Relaxed structures: U2Ir2In

Films of U2Ir2In with (100) faces were cut to different thicknesses. Each has the bulk's composition, and bare surfaces. Indices refer to the conventional cell of the ordered crystal (P4/mbm). The in-plane lattice was held at the bulk's, and all atoms relaxed.

U2Ir2In (P4/mbm), spin-polarized, relaxed in rVV10 (doubtful):
{"group": "P4/mbm", "cell": {"a": 7.778, "c": 3.583}, "sites": [["In", "2a", 0, 0, 0], ["Ir", "4g", 0.1373, 0.6373, 0], ["U", "4h", 0.1651, 0.3349, 0.5]]}

The (100) surface of U2Ir2In (P4/mbm), 3.8 Å film, spin-polarized, relaxed in PBEsol:
5
Lattice="7.5991 0 0 0 3.4574 0 0 0 15.5501" pbc="T T F"
U 1.006 1.729 6.668
Ir 6.338 0 6.921
In 3.8 0 7.775
Ir 1.261 0 8.629
U 6.593 1.729 8.882

The (100) surface of U2Ir2In (P4/mbm), 7.6 Å film, spin-polarized, relaxed in PBEsol:
10
Lattice="7.5991 0 0 0 3.4574 0 0 0 19.3491" pbc="T T F"
U 1.111 1.729 6.656
Ir 6.593 0 6.9
In 3.814 0 7.647
Ir 1.137 0 8.859
U 6.342 1.729 8.989
U 2.542 1.729 10.36
Ir 4.937 0 10.49
In 0.015 0 11.702
Ir 2.794 0 12.449
U 4.911 1.729 12.693

The (100) surface of U2Ir2In (P4/mbm), 11.4 Å film, spin-polarized, relaxed in PBEsol:
15
Lattice="7.5991 0 0 0 3.4574 0 0 0 23.1481" pbc="T T F"
U 1.065 1.729 6.628
Ir 6.549 0 6.927
In 3.78 0 7.641
Ir 1.107 0 8.834
U 6.295 1.729 9.012
U 2.548 1.729 10.332
Ir 4.835 0 10.518
In 0 0 11.574
Ir 2.764 0 12.63
U 5.051 1.729 12.816
U 1.304 1.729 14.136
Ir 6.492 0 14.314
In 3.819 0 15.507
Ir 1.051 0 16.221
U 6.534 1.729 16.52

The (100) surface of U2Ir2In (P4/mbm), 11.4 Å film, spin-polarized, relaxed in rVV10:
15
Lattice="7.7775 0 0 0 3.5835 0 0 0 23.1481" pbc="T T F"
U 1.048 1.792 6.499
Ir 6.672 0 6.798
In 3.855 0 7.535
Ir 1.114 0 8.762
U 6.467 1.792 8.965
U 2.606 1.792 10.312
Ir 4.943 0 10.469
In 0 0 11.574
Ir 2.834 0 12.679
U 5.171 1.792 12.836
U 1.311 1.792 14.183
Ir 6.664 0 14.386
In 3.923 0 15.613
Ir 1.106 0 16.351
U 6.73 1.792 16.649
